Relaxed structures: InGaSb2

In InGaSb2, one In atom in 8 (site 2 of 2) was replaced by Ge, Cd or Pb. All runs used one cell of 32 atoms, in which the atoms and the lattice relaxed.

Ge substituting for In (site 2 of 2) in InGaSb2 (R3m), 1 in 8, relaxed in r2SCAN:
{"group": "R3m", "cell": {"a": 8.956, "c": 44.062}, "sites": [["Ga", "3a", 0, 0, 0.2478], ["Ga", "3a", 0, 0, 0.5025], ["Ga", "9b", 0.0006, 0.5003, 0.2481], ["Ga", "9b", 0.0019, 0.5009, 0.5021], ["Ge", "3a", 0, 0, 0.7526], ["In", "3a", 0, 0, 0.9972], ["In", "9b", 0.1675, 0.3351, 0.0846], ["In", "9b", 0.1679, 0.3358, 0.3312], ["Sb", "3a", 0, 0, 0.1868], ["Sb", "3a", 0, 0, 0.4422], ["Sb", "3a", 0, 0, 0.6903], ["Sb", "3a", 0, 0, 0.9331], ["Sb", "9b", 0.0001, 0.5, 0.1876], ["Sb", "9b", 0.0002, 0.5001, 0.6875], ["Sb", "9b", 0.007, 0.5035, 0.4414], ["Sb", "9b", 0.1671, 0.3342, 0.2668]]}

Ge substituting for In (site 2 of 2) in InGaSb2 (R3m), 1 in 8, relaxed in PBEsol:
{"group": "R3m", "cell": {"a": 8.913, "c": 43.859}, "sites": [["Ga", "3a", 0, 0, 0.4974], ["Ga", "3a", 0, 0, 0.7521], ["Ga", "9b", 0.1669, 0.3339, 0.0852], ["Ga", "9b", 0.1677, 0.3354, 0.8312], ["Ge", "3a", 0, 0, 0.2474], ["In", "3a", 0, 0, 0.0029], ["In", "9b", 0.002, 0.501, 0.2488], ["In", "9b", 0.0027, 0.5013, 0.0022], ["Sb", "3a", 0, 0, 0.067], ["Sb", "3a", 0, 0, 0.3095], ["Sb", "3a", 0, 0, 0.5578], ["Sb", "3a", 0, 0, 0.8133], ["Sb", "9b", 0.0009, 0.5005, 0.0665], ["Sb", "9b", 0.1667, 0.3335, 0.1457], ["Sb", "9b", 0.1668, 0.3336, 0.6459], ["Sb", "9b", 0.1701, 0.3401, 0.892]]}

Cd substituting for In (site 2 of 2) in InGaSb2 (R3m), 1 in 8, relaxed in r2SCAN:
{"group": "R3m", "cell": {"a": 8.94, "c": 44.232}, "sites": [["Cd", "3a", 0, 0, 0.2499], ["Ga", "3a", 0, 0, 0.4981], ["Ga", "3a", 0, 0, 0.7524], ["Ga", "9b", 0, 0.5, 0.7522], ["Ga", "9b", 0.0012, 0.5006, 0.4982], ["In", "3a", 0, 0, 0.0021], ["In", "9b", 0.0015, 0.5007, 0.0027], ["In", "9b", 0.1689, 0.3379, 0.5809], ["Sb", "3a", 0, 0, 0.0664], ["Sb", "3a", 0, 0, 0.3123], ["Sb", "3a", 0, 0, 0.5582], ["Sb", "3a", 0, 0, 0.8124], ["Sb", "9b", 0.0004, 0.5002, 0.8125], ["Sb", "9b", 0.001, 0.5005, 0.3117], ["Sb", "9b", 0.1671, 0.3342, 0.4001], ["Sb", "9b", 0.1701, 0.3401, 0.8912]]}

Cd substituting for In (site 2 of 2) in InGaSb2 (R3m), 1 in 8, relaxed in PBEsol:
{"group": "R3m", "cell": {"a": 8.897, "c": 44.007}, "sites": [["Cd", "3a", 0, 0, 0.75], ["Ga", "3a", 0, 0, 0.2477], ["Ga", "3a", 0, 0, 0.5019], ["Ga", "9b", 0.1667, 0.3334, 0.5812], ["Ga", "9b", 0.1672, 0.3344, 0.8351], ["In", "3a", 0, 0, 0.9979], ["In", "9b", 0.0051, 0.5025, 0.7524], ["In", "9b", 0.1674, 0.3348, 0.3306], ["Sb", "3a", 0, 0, 0.1876], ["Sb", "3a", 0, 0, 0.4417], ["Sb", "3a", 0, 0, 0.6878], ["Sb", "3a", 0, 0, 0.9336], ["Sb", "9b", 0.0008, 0.5004, 0.9333], ["Sb", "9b", 0.0083, 0.5041, 0.442], ["Sb", "9b", 0.1669, 0.3337, 0.5208], ["Sb", "9b", 0.1672, 0.3344, 0.0217]]}

Pb substituting for In (site 2 of 2) in InGaSb2 (R3m), 1 in 8, relaxed in r2SCAN:
{"group": "R3m", "cell": {"a": 9.001, "c": 44.414}, "sites": [["Ga", "3a", 0, 0, 0.4974], ["Ga", "3a", 0, 0, 0.7522], ["Ga", "9b", 0.001, 0.5005, 0.4969], ["Ga", "9b", 0.1668, 0.3336, 0.0853], ["In", "3a", 0, 0, 0.0027], ["In", "9b", 0.0024, 0.5012, 0.2486], ["In", "9b", 0.1686, 0.3371, 0.3366], ["Pb", "3a", 0, 0, 0.2488], ["Sb", "3a", 0, 0, 0.0668], ["Sb", "3a", 0, 0, 0.3156], ["Sb", "3a", 0, 0, 0.5577], ["Sb", "3a", 0, 0, 0.8118], ["Sb", "9b", 0.0112, 0.5056, 0.5568], ["Sb", "9b", 0.1668, 0.3335, 0.1456], ["Sb", "9b", 0.1669, 0.3337, 0.6457], ["Sb", "9b", 0.1672, 0.3343, 0.4004]]}

Pb substituting for In (site 2 of 2) in InGaSb2 (R3m), 1 in 8, relaxed in PBEsol:
{"group": "R3m", "cell": {"a": 8.957, "c": 44.199}, "sites": [["Ga", "3a", 0, 0, 0.2481], ["Ga", "3a", 0, 0, 0.5027], ["Ga", "9b", 0.0002, 0.5001, 0.2481], ["Ga", "9b", 0.1671, 0.3342, 0.8365], ["In", "3a", 0, 0, 0.9971], ["In", "9b", 0.0031, 0.5016, 0.9968], ["In", "9b", 0.1683, 0.3366, 0.0844], ["Pb", "3a", 0, 0, 0.7517], ["Sb", "3a", 0, 0, 0.1882], ["Sb", "3a", 0, 0, 0.4424], ["Sb", "3a", 0, 0, 0.6851], ["Sb", "3a", 0, 0, 0.9332], ["Sb", "9b", 0.0003, 0.5002, 0.1877], ["Sb", "9b", 0.0005, 0.5002, 0.6875], ["Sb", "9b", 0.0005, 0.5003, 0.933], ["Sb", "9b", 0.1729, 0.3459, 0.7765]]}
